Trigonal CsScSe2 from first principles

CsScSe2 was built from KScSe2 (P-3m1) by replacing K by Cs.

Method
The geometry is from r2SCAN (VASP, 450 eV cutoff) under symmetry constraints. Single-point runs followed with G0W0@HSE06 (VASP).

Computing times, on virtual CPUs of a shared Intel Xeon server
Method | k-points | One run
r2SCAN (VASP) | 8×8×4 | not given
SCAN (GPAW) | 8×8×4 | 1.7 min on 2 CPUs
TASK (GPAW) | 8×8×4 | 50 s on 2 CPUs
HSE06 (VASP) | 4×4×2 | not given
DD-RSH-CAM (VASP) | 4×4×2 | not given
G0W0@HSE06 (VASP) | 4×4×2 | not given
QSGW (VASP) | 3×3×1 | not given
G0W0+BSE (VASP) | 11×11×5 | not given
One run is the wall time to compute the 4-atom cell from scratch, at fixed geometry with those k-points, plus any analysis of its bands, orbitals and charges, which differs between methods. One run of DD-RSH-CAM (VASP) leaves out the run for its permittivity. The time of a method with +BSE in its name includes its semilocal bands and screening, but not the run whose gap it borrows.

The G0W0@HSE06 gap is rough, as its basis and k-mesh aren't fully converged. A mobility here is the drift mobility that phonons alone allow, with no impurities, defects or alloy disorder; a Hall mobility can be 0.6 to 2 times that. It is from the Boltzmann equation at the r2SCAN geometry, with bands fitted to a separate HSE06 run and spin–orbit coupling added. The phonons and couplings are PBEsol's, as the program for them takes no meta-GGA. The phonons are adjusted to match the speeds of sound and zone-centre vibrations of r2SCAN (VASP), and PBEsol's permittivity is lowered by a rule tuned to measured ones. In tests with r2SCAN the mobility was 0.7 to 1.2 times the highest measured one for the purest crystals (Si, Ge, GaAs and InP). Across 33 crystals this ratio was typically 1.3, as it was with PBEsol, and between 0.8 and 5 in four cases out of five. A change of under about 10% can be numerical.

Structure
data_CsScSe2
_symmetry_space_group_name_H-M 'P-3m1'
_symmetry_Int_Tables_number 164
_cell_length_a 4.031
_cell_length_b 4.031
_cell_length_c 8.416
_cell_angle_alpha 90
_cell_angle_beta 90
_cell_angle_gamma 120
loop_
_atom_site_label
_atom_site_fract_x
_atom_site_fract_y
_atom_site_fract_z
Cs1 0 0 0
Sc1 0 0 0.5
Se1 0.3333 0.6667 0.3242

Properties
Method | Band gap (eV) | Formation energy (eV/atom) | Volume per atom (Å³) | Electron mobility at 300 K (mean over directions), in cm²/(V s)
r2SCAN | 1.76 | −1.816 | 29.61 | 30.7
G0W0@HSE06 | 3.12 | n/a | n/a | n/a

In r2SCAN the gap is indirect; the valence edge is mainly Se p; the conduction edge is mainly Sc d. QSGW tends to overestimate gaps. The self-consistent QSGW in the program VASP gives a band gap of 3.22 eV. Excitons were added by the Bethe-Salpeter equation (G0W0+BSE, in VASP), on r2SCAN bands moved rigidly to the gap of G0W0@HSE06. The equation's k-mesh and limited bands can put its refractive index 5% off, or 10% near the absorption edge. Too narrow a borrowed gap puts the excitons too low by as much, and an index too high. In G0W0+BSE, the mean refractive index at 589 nm is 2.52.

Stability
At 0 K, r2SCAN finds no imaginary vibration at the zone centre.